Relaxed structures: MnFeTi4O8

Biaxial strain was applied to MnFeTi4O8 in the (001) plane. Positive strain is tensile. The atoms and the rest of the lattice relaxed, so that the only stress is the imposed one.

MnFeTi4O8 (F-43m), -2% biaxial strain in the (001) plane, spin-polarized, relaxed in PBEsol (VASP):
{"group": "I-4m2", "cell": {"a": 5.844, "c": 8.666}, "sites": [["Fe", "2c", 0, 0.5, 0.25], ["Mn", "2b", 0, 0, 0.5], ["O", "8i", 0, 0.244, 0.1098], ["O", "8i", 0, 0.2655, 0.6416], ["Ti", "8i", 0, 0.2443, 0.8763]]}

MnFeTi4O8 (F-43m), -1% biaxial strain in the (001) plane, spin-polarized, relaxed in PBEsol (VASP):
{"group": "I-4m2", "cell": {"a": 5.903, "c": 8.552}, "sites": [["Fe", "2c", 0, 0.5, 0.25], ["Mn", "2b", 0, 0, 0.5], ["O", "8i", 0, 0.2394, 0.1136], ["O", "8i", 0, 0.2687, 0.6388], ["Ti", "8i", 0, 0.245, 0.8766]]}

MnFeTi4O8 (F-43m), +1% biaxial strain in the (001) plane, spin-polarized, relaxed in PBEsol (VASP):
{"group": "I-4m2", "cell": {"a": 6.023, "c": 8.315}, "sites": [["Fe", "2d", 0, 0.5, 0.75], ["Mn", "2b", 0, 0, 0.5], ["O", "8i", 0, 0.2312, 0.8789], ["O", "8i", 0, 0.275, 0.3669], ["Ti", "8i", 0, 0.246, 0.1226]]}

MnFeTi4O8 (F-43m), +2% biaxial strain in the (001) plane, spin-polarized, relaxed in PBEsol (VASP):
{"group": "I-4m2", "cell": {"a": 6.082, "c": 8.198}, "sites": [["Fe", "2c", 0, 0.5, 0.25], ["Mn", "2b", 0, 0, 0.5], ["O", "8i", 0, 0.2278, 0.1245], ["O", "8i", 0, 0.278, 0.6302], ["Ti", "8i", 0, 0.2461, 0.8776]]}

MnFeTi4O8 (F-43m), +2% biaxial strain in the (001) plane, other dimensions held, spin-polarized, relaxed in PBEsol (VASP):
{"group": "I-4m2", "cell": {"a": 6.082, "c": 8.433}, "sites": [["Fe", "2c", 0, 0.5, 0.25], ["Mn", "2b", 0, 0, 0.5], ["O", "8i", 0, 0.2308, 0.1195], ["O", "8i", 0, 0.2755, 0.6344], ["Ti", "8i", 0, 0.246, 0.8774]]}
